TaMnSi4 (C2/m)

The starting structure is that of WSi2 (I4/mmm), with W replaced by equal parts of Ta and Mn in one ordered arrangement.

We optimised the atoms and lattice with plane-wave PBE in VASP, keeping the symmetry. For comparison we relaxed it with the machine-learned potential PET-OMat-S.

Computing times, on virtual CPUs of a shared server
Method | k-points | One run
PBE (VASP) | 14×14×7 | 4.1 min on 12 CPUs
PET-OMat-S | n/a | under 1 s on 1 CPU
One run is the wall time to compute the 6-atom cell from scratch, at fixed geometry with those k-points, plus any analysis of its bands, orbitals and charges, which differs between methods.

The density of states is a broadened average over interpolated bands, and can be 20% or more from the value at the Fermi level itself. The formation energy's elemental references include antiferromagnetic fcc Mn. Bulk TaMnSi4 was computed with parallel spins. At its relaxed geometry under PBE, one antiparallel start ends about 55 meV per magnetic atom higher, and no other order was tried.

data_TaMnSi4
_symmetry_space_group_name_H-M 'C2/m'
_symmetry_Int_Tables_number 12
_cell_length_a 8.422
_cell_length_b 3.221
_cell_length_c 6.322
_cell_angle_alpha 90
_cell_angle_beta 111.76
_cell_angle_gamma 90
loop_
_atom_site_label
_atom_site_fract_x
_atom_site_fract_y
_atom_site_fract_z
Si1 0.3366 0 0.1549
Si2 0.6638 0 0.315
Mn1 0 0 0
Ta1 0 0 0.5

Formation energy (eV/atom): PBE gives −0.332, PET-OMat-S gives −0.339
Spin moment per atom (μB): PBE gives 0.11
Volume per atom (Å³): PBE gives 13.27, PET-OMat-S gives 13.26
Bulk modulus (GPa): PET-OMat-S gives 175
Density of states at E_F (states/eV per atom): PBE gives 0.33

It has no band gap in PBE, and the states at the Fermi level are mainly Mn d and Ta d.

At 0 K, PET-OMat-S finds no imaginary vibration in a supercell of 48 atoms.